Crystal record: Cs2Mg2PSb (P4mm)

This crystal was modelled from Na2Mg2PSb (P4mm) by replacing Na by Cs.

Method
We optimised the atoms and lattice with plane-wave r2SCAN in VASP, keeping the symmetry. We then ran G0W0@r2SCAN (VASP) on the result.

Computing times, on virtual CPUs of a shared Intel Xeon server
Method | k-points | One run
r2SCAN (VASP) | 5×5×3 | not given
TPSS (VASP) | 5×5×3 | not given
TASK (GPAW) | 5×5×3 | 4.4 min on 2 CPUs
M06 (VASP) | 3×3×2 | not given
HSE06 (VASP) | 3×3×2 | not given
G0W0@r2SCAN (VASP) | 3×3×2 | not given
evGW0@r2SCAN (VASP) | 3×3×2 | not given
One run is the wall time to compute the 6-atom cell from scratch, at fixed geometry with those k-points, plus any analysis of its bands, orbitals and charges, which differs between methods.

The G0W0@r2SCAN gap is rough, as its basis and k-mesh aren't fully converged. Spin-orbit coupling is left out of the properties listed below, though the crystal holds Sb. The formation energy's elemental references include orthorhombic P. For the thermal conductivity, force constants were fitted to randomly displaced supercells, with k-meshes of their own, for the phonons' Boltzmann equation with three-phonon, four-phonon and isotope scattering. The crystal is perfect, ordered and at its 0 K volume, and conduction and scattering by electrons are left out. With r2SCAN or PBEsol, half of about 90 measured crystals came within a fifth and nine in ten within a factor of 2, not counting the softest and most anharmonic, for which no value is given. Heat that tunnels between modes is added, by Wigner's formula. Where no program gave Born charges under r2SCAN, PBEsol's were used, which in eleven tests changed a value by up to 4%. A random alloy can conduct several times less than an ordered one, and tens of times less if its masses differ widely. A learned potential lacks long-range dipole forces, and is typically 10 to 25% from DFT.

Structure
The crystal is tetragonal (P4mm). Its primitive cell in POSCAR format:
Cs2Mg2PSb
1.0
4.7221 0 0
0 4.7221 0
0 0 8.817
Cs Mg P Sb
2 2 1 1
Direct
0 0 0.9959
0.5 0.5 0.2816
0.5 0 0.6586
0 0.5 0.6586
0.5 0.5 0.8081
0 0 0.4719

Properties
Property | r2SCAN | G0W0@r2SCAN
Band gap (eV) | 1.32 | 2.00
Formation energy (eV/atom) | −0.729 | n/a
Volume per atom (Å³) | 32.77 | n/a
Mean lattice thermal conductivity at 300 K (W/(m K)) | 1.68 | n/a

In r2SCAN the valence edge is mainly Sb p and P p; the conduction edge is mainly Cs d and Mg s. The self-consistent evGW0@r2SCAN in the program VASP gives a band gap of 2.05 eV.

Stability
At 0 K, r2SCAN finds no imaginary vibration at the zone centre.